Relaxed structures: NbRu3

In strained NbRu3, one Ru atom in 24 (site 2 of 2) was replaced by Co, Ni or Cu. All runs used one cell of 32 atoms, in which the atoms and the lattice normal to the strained plane relaxed.

NbRu3 (P4/mmm), under -1.6% of biaxial strain in the (001) plane, relaxed in PBEsol:
{"group": "P4/mmm", "cell": {"a": 3.788, "c": 3.919}, "sites": [["Nb", "1a", 0, 0, 0], ["Ru", "1c", 0.5, 0.5, 0], ["Ru", "2e", 0, 0.5, 0.5]]}

NbRu3 (P4/mmm), under -1.6% of biaxial strain in the (001) plane, relaxed in r2SCAN:
{"group": "P4/mmm", "cell": {"a": 3.788, "c": 3.966}, "sites": [["Nb", "1a", 0, 0, 0], ["Ru", "1c", 0.5, 0.5, 0], ["Ru", "2e", 0, 0.5, 0.5]]}

Co substituting for Ru (site 2 of 2) in NbRu3 (P4/mmm), under -1.6% of biaxial strain in the (001) plane, 1 in 24, relaxed in PBEsol:
{"group": "I4/mmm", "cell": {"a": 10.715, "c": 7.802}, "sites": [["Co", "2a", 0, 0, 0], ["Nb", "8i", 0, 0.2475, 0], ["Nb", "8j", 0, 0.2499, 0.5], ["Ru", "2b", 0, 0, 0.5], ["Ru", "4c", 0, 0.5, 0], ["Ru", "8h", 0.2492, 0.2492, 0.5], ["Ru", "16k", 0.1252, 0.3748, 0.25], ["Ru", "16m", 0.1234, 0.1234, 0.2477]]}

Co substituting for Ru (site 2 of 2) in NbRu3 (P4/mmm), under -1.6% of biaxial strain in the (001) plane, 1 in 24, relaxed in r2SCAN:
{"group": "I4/mmm", "cell": {"a": 10.715, "c": 7.897}, "sites": [["Co", "2a", 0, 0, 0], ["Nb", "8i", 0, 0.2475, 0], ["Nb", "8j", 0, 0.2498, 0.5], ["Ru", "2b", 0, 0, 0.5], ["Ru", "4c", 0, 0.5, 0], ["Ru", "8h", 0.2492, 0.2492, 0.5], ["Ru", "16k", 0.1253, 0.3747, 0.25], ["Ru", "16m", 0.1232, 0.1232, 0.2472]]}

Ni substituting for Ru (site 2 of 2) in NbRu3 (P4/mmm), under -1.6% of biaxial strain in the (001) plane, 1 in 24, relaxed in PBEsol:
{"group": "I4/mmm", "cell": {"a": 10.715, "c": 7.807}, "sites": [["Nb", "8i", 0, 0.2491, 0], ["Nb", "8j", 0, 0.25, 0.5], ["Ni", "2a", 0, 0, 0], ["Ru", "2b", 0, 0, 0.5], ["Ru", "4c", 0, 0.5, 0], ["Ru", "8h", 0.2491, 0.2491, 0.5], ["Ru", "16k", 0.1253, 0.3747, 0.25], ["Ru", "16m", 0.1235, 0.1235, 0.2486]]}

Ni substituting for Ru (site 2 of 2) in NbRu3 (P4/mmm), under -1.6% of biaxial strain in the (001) plane, 1 in 24, relaxed in r2SCAN:
{"group": "I4/mmm", "cell": {"a": 10.715, "c": 7.901}, "sites": [["Nb", "8i", 0, 0.2492, 0], ["Nb", "8j", 0, 0.25, 0.5], ["Ni", "2a", 0, 0, 0], ["Ru", "2b", 0, 0, 0.5], ["Ru", "4c", 0, 0.5, 0], ["Ru", "8h", 0.2491, 0.2491, 0.5], ["Ru", "16k", 0.1254, 0.3746, 0.25], ["Ru", "16m", 0.1232, 0.1232, 0.2481]]}

Cu substituting for Ru (site 2 of 2) in NbRu3 (P4/mmm), under -1.6% of biaxial strain in the (001) plane, 1 in 24, relaxed in PBEsol:
{"group": "I4/mmm", "cell": {"a": 10.715, "c": 7.816}, "sites": [["Cu", "2a", 0, 0, 0], ["Nb", "8i", 0, 0.2516, 0], ["Nb", "8j", 0, 0.2501, 0.5], ["Ru", "2b", 0, 0, 0.5], ["Ru", "4c", 0, 0.5, 0], ["Ru", "8h", 0.249, 0.249, 0.5], ["Ru", "16k", 0.1254, 0.3746, 0.25], ["Ru", "16m", 0.1238, 0.1238, 0.2499]]}

Cu substituting for Ru (site 2 of 2) in NbRu3 (P4/mmm), under -1.6% of biaxial strain in the (001) plane, 1 in 24, relaxed in r2SCAN:
{"group": "I4/mmm", "cell": {"a": 10.715, "c": 7.91}, "sites": [["Cu", "2a", 0, 0, 0], ["Nb", "8i", 0, 0.2519, 0], ["Nb", "8j", 0, 0.2502, 0.5], ["Ru", "2b", 0, 0, 0.5], ["Ru", "4c", 0, 0.5, 0], ["Ru", "8h", 0.249, 0.249, 0.5], ["Ru", "16k", 0.1255, 0.3745, 0.25], ["Ru", "16m", 0.1236, 0.1236, 0.2495]]}
